Relaxed structures: Si2CGe

In Si2CGe, one Si atom in 16 (next to 2 C) was replaced by P or In. All runs used one cell of 32 atoms, in which the atoms and the lattice relaxed.

P substituting for Si (next to 2 C) in Si2CGe (Pmm2), 1 in 16, relaxed in PBE:
{"group": "Fmm2", "cell": {"a": 13.966, "b": 14.29, "c": 10.133}, "sites": [["C", "8d", 0.1211, 0, 0.1331], ["C", "8d", 0.1253, 0, 0.6309], ["C", "16e", 0.1246, 0.2494, 0.6302], ["Ge", "16e", 0.1239, 0.1257, 0.022], ["Ge", "16e", 0.1256, 0.1236, 0.5211], ["P", "4a", 0, 0, 0.2314], ["Si", "4a", 0, 0, 0.7277], ["Si", "8b", 0.25, 0.25, 0.2277], ["Si", "8c", 0, 0.1245, 0.3677], ["Si", "8c", 0, 0.1259, 0.8691], ["Si", "8c", 0, 0.2498, 0.2254], ["Si", "8d", 0.2499, 0, 0.2293], ["Si", "16e", 0.2495, 0.1249, 0.8703]]}

In substituting for Si (next to 2 C) in Si2CGe (Pmm2), 1 in 16, relaxed in PBE:
{"group": "Fmm2", "cell": {"a": 14.091, "b": 14.135, "c": 10.379}, "sites": [["C", "8d", 0.1212, 0, 0.6327], ["C", "8d", 0.1431, 0, 0.1198], ["C", "16e", 0.1263, 0.2493, 0.1333], ["Ge", "16e", 0.1262, 0.1262, 0.5235], ["Ge", "16e", 0.1294, 0.125, 0.0187], ["In", "4a", 0, 0, 0.2242], ["Si", "4a", 0, 0, 0.7273], ["Si", "8b", 0.25, 0.25, 0.2285], ["Si", "8c", 0, 0.1239, 0.8742], ["Si", "8c", 0, 0.1346, 0.3823], ["Si", "8c", 0, 0.2487, 0.7265], ["Si", "8d", 0.2442, 0, 0.7246], ["Si", "16e", 0.2484, 0.125, 0.3674]]}
